Relaxed structures: K2TeOF4

In K2TeOF4, every Te atom was replaced by Se or W. Each began in the structure of K2TeOF4, and the atoms and the lattice relaxed within its symmetry.

K2TeOF4 (Cmcm), unstable to distortion according to a learned potential, relaxed in PBEsol (GPAW):
{"group": "Cmcm", "cell": {"a": 6.218, "b": 13.377, "c": 6.573}, "sites": [["F", "16h", 0.2403, 0.1106, 0.5329], ["K", "4c", 0, 0.2462, 0.25], ["K", "4c", 0, 0.4385, 0.75], ["O", "4c", 0, 0.2403, 0.75], ["Te", "4c", 0, 0.106, 0.75]]}

K2SeOF4 (Cmcm), relaxed in PBEsol (GPAW):
{"group": "Cmcm", "cell": {"a": 5.997, "b": 13.181, "c": 6.447}, "sites": [["F", "16h", 0.2383, 0.1116, 0.5363], ["K", "4c", 0, 0.2415, 0.25], ["K", "4c", 0, 0.4544, 0.75], ["O", "4c", 0, 0.2407, 0.75], ["Se", "4c", 0, 0.1172, 0.75]]}

K2WOF4 (Cmcm), unstable to distortion according to a learned potential, relaxed in PBEsol (GPAW):
{"group": "Cmcm", "cell": {"a": 6.134, "b": 13.805, "c": 6.333}, "sites": [["F", "16h", 0.2402, 0.1039, 0.5559], ["K", "4c", 0, 0.2381, 0.25], ["K", "4c", 0, 0.4631, 0.75], ["O", "4c", 0, 0.2696, 0.75], ["W", "4c", 0, 0.1463, 0.75]]}
